Relaxed structures: Ge3Si3N8

In Ge3Si3N8, one N atom in 24 (next to 1 Ge and 2 Si) was replaced by C, O or S. All runs used one cell of 42 atoms, in which the atoms and the lattice relaxed.

C substituting for N (next to 1 Ge and 2 Si) in Ge3Si3N8 (P-6), 1 in 24, spin-polarized, relaxed in PBE:
42
Lattice="7.8916 -0.0106 0 -3.955 6.8698 0 0 0 9.0893" pbc="T T T"
Ge 5.418 1.18 0
Ge 2.259 1.61 0
N 3.965 2.32 0
N -1.027 2.379 0
Ge 4.186 4.144 0
N 2.423 4.792 0
C -1.396 6.598 0
N 5.454 0.115 1.509
N 1.316 2.072 1.524
Si -0.241 2.838 1.522
N 0.007 4.567 1.542
N 5.045 4.691 1.532
Si 1.62 5.237 1.517
Si -1.375 5.637 1.571
Ge 5.406 1.159 3.031
Ge 2.23 1.547 3.031
N 3.931 2.271 3.032
N -1.045 2.367 3.029
Ge 4.158 4.104 3.035
N 2.419 4.791 3.032
N -1.395 6.572 3.061
N 5.471 0.11 4.545
N 1.299 2.031 4.545
Si -0.25 2.832 4.545
N -0.008 4.567 4.545
N 5.046 4.665 4.545
Si 1.612 5.236 4.545
Si -1.392 5.642 4.545
N -1.395 6.572 6.028
Ge 5.406 1.159 6.058
Ge 2.23 1.547 6.058
N 3.931 2.271 6.057
N -1.045 2.367 6.06
Ge 4.158 4.104 6.054
N 2.419 4.791 6.057
N 0.007 4.567 7.548
Si -1.375 5.637 7.518
N 5.454 0.115 7.58
N 1.316 2.072 7.566
Si -0.241 2.838 7.567
N 5.045 4.691 7.558
Si 1.62 5.237 7.572

O substituting for N (next to 1 Ge and 2 Si) in Ge3Si3N8 (P-6), 1 in 24, relaxed in PBE:
42
Lattice="7.9302 -0.0375 0 -3.9974 6.9162 0 0 0 9.0474" pbc="T T T"
Ge 5.441 1.176 0
Ge 2.244 1.653 0
N 3.995 2.328 0
N -1.028 2.389 0
Ge 4.189 4.151 0
N 2.428 4.819 0
O -1.357 6.321 0
N 5.465 0.1 1.501
N 1.32 2.151 1.548
Si -0.256 2.856 1.527
N 0.001 4.584 1.54
N 5.045 4.713 1.531
Si 1.616 5.268 1.512
Si -1.39 5.607 1.552
Ge 5.409 1.154 3.017
Ge 2.237 1.555 3.016
N 3.938 2.278 3.025
N -1.078 2.388 3.018
Ge 4.157 4.117 3.029
N 2.423 4.827 3.022
N -1.411 6.613 3.004
N 5.467 0.094 4.524
N 1.282 2.017 4.524
Si -0.262 2.847 4.524
N -0.023 4.594 4.524
N 5.061 4.695 4.524
Si 1.601 5.267 4.524
Si -1.403 5.682 4.524
Ge 5.409 1.154 6.03
Ge 2.237 1.555 6.031
N 3.938 2.278 6.022
N -1.078 2.388 6.029
Ge 4.157 4.117 6.018
N 2.423 4.827 6.026
N -1.411 6.613 6.044
N 5.465 0.1 7.546
N 1.32 2.151 7.499
Si -0.256 2.856 7.521
N 0.001 4.584 7.508
N 5.045 4.713 7.517
Si 1.616 5.268 7.535
Si -1.39 5.607 7.496

S substituting for N (next to 1 Ge and 2 Si) in Ge3Si3N8 (P-6), 1 in 24, relaxed in PBE:
42
Lattice="8.0183 0.0616 0 -3.955 6.8135 0 0 0 9.1857" pbc="T T T"
Ge 5.475 1.248 0
N -0.997 2.302 0
Ge 2.328 2.442 0
N 4.139 2.539 0
Ge 4.436 4.437 0
N 2.295 4.545 0
S -1.503 6.744 0
N 5.557 0.132 1.505
N 1.378 2.16 1.575
Si -0.25 2.782 1.557
N 0.025 4.52 1.603
Si 1.631 5.194 1.557
N 5.297 4.595 1.689
Si -1.35 5.531 1.759
Ge 5.52 1.16 3.063
Ge 2.312 1.591 3.064
N -1.007 2.25 3.075
N 4.03 2.27 3.064
Ge 4.253 4.105 3.088
N 2.477 4.762 3.063
N -1.352 6.556 3.144
N 5.547 0.116 4.593
N 1.379 2.056 4.593
Si -0.216 2.762 4.593
N 0.007 4.513 4.593
N 5.142 4.692 4.593
Si 1.653 5.183 4.593
Si -1.398 5.584 4.593
N -1.352 6.556 6.042
Ge 5.52 1.16 6.122
Ge 2.312 1.591 6.121
N -1.007 2.25 6.111
N 4.03 2.27 6.121
Ge 4.253 4.105 6.098
N 2.477 4.762 6.123
Si -1.35 5.531 7.426
N 5.297 4.595 7.497
N 1.378 2.16 7.611
Si -0.25 2.782 7.628
N 0.025 4.52 7.582
Si 1.631 5.194 7.628
N 5.557 0.132 7.681
